Relaxed structures: La5Sb3

One point defect at a time was put into La5Sb3: La vacancy (5-fold site); La interstitial; H interstitial. The perfect cell has 32 atoms. Its lattice was held, and the atoms relaxed.

A neutral La vacancy (5-fold site) in La5Sb3 (P63/mcm), 32-atom cell, relaxed in PBEsol (VASP):
{"group": "Amm2", "cell": {"a": 13.076, "b": 16.36, "c": 9.446}, "sites": [["La", "2a", 0, 0, 0.7432], ["La", "4c", 0.2485, 0, 0.2574], ["La", "4d", 0, 0.1278, 0.1289], ["La", "4e", 0.5, 0.133, 0.1292], ["La", "8f", 0.1252, 0.1687, 0.4995], ["La", "8f", 0.2515, 0.1275, 0.8698], ["La", "8f", 0.3756, 0.1592, 0.5045], ["Sb", "2a", 0, 0, 0.384], ["Sb", "2b", 0.5, 0, 0.3717], ["Sb", "4c", 0.2387, 0, 0.6134], ["Sb", "4d", 0, 0.191, 0.8084], ["Sb", "4e", 0.5, 0.1946, 0.812], ["Sb", "8f", 0.2512, 0.1919, 0.1912]]}

A neutral La interstitial in La5Sb3 (P63/mcm), 32-atom cell, relaxed in PBEsol (VASP) (doubtful: the result may have an error that comes from the set-up or the analysis):
{"group": "P-62m", "cell": {"a": 9.446, "c": 13.076}, "sites": [["La", "1a", 0, 0, 0], ["La", "3f", 0, 0.3239, 0], ["La", "3g", 0, 0.2545, 0.5], ["La", "4h", "1/3", "2/3", 0.1329], ["La", "4h", "1/3", "2/3", 0.3748], ["La", "6i", 0, 0.7493, 0.2453], ["Sb", "3f", 0, 0.6553, 0], ["Sb", "3g", 0, 0.6176, 0.5], ["Sb", "6i", 0, 0.3887, 0.2548]]}

A neutral H interstitial in La5Sb3 (P63/mcm), 32-atom cell, relaxed in PBEsol (VASP):
{"group": "P-31m", "cell": {"a": 9.446, "c": 13.076}, "sites": [["H", "1a", 0, 0, 0], ["La", "2c", "1/3", "2/3", 0], ["La", "2d", "1/3", "2/3", 0.5], ["La", "4h", "1/3", "2/3", 0.2496], ["La", "6k", 0, 0.2548, 0.876], ["La", "6k", 0, 0.2563, 0.3745], ["Sb", "6k", 0, 0.3841, 0.6256], ["Sb", "6k", 0, 0.3845, 0.1251]]}
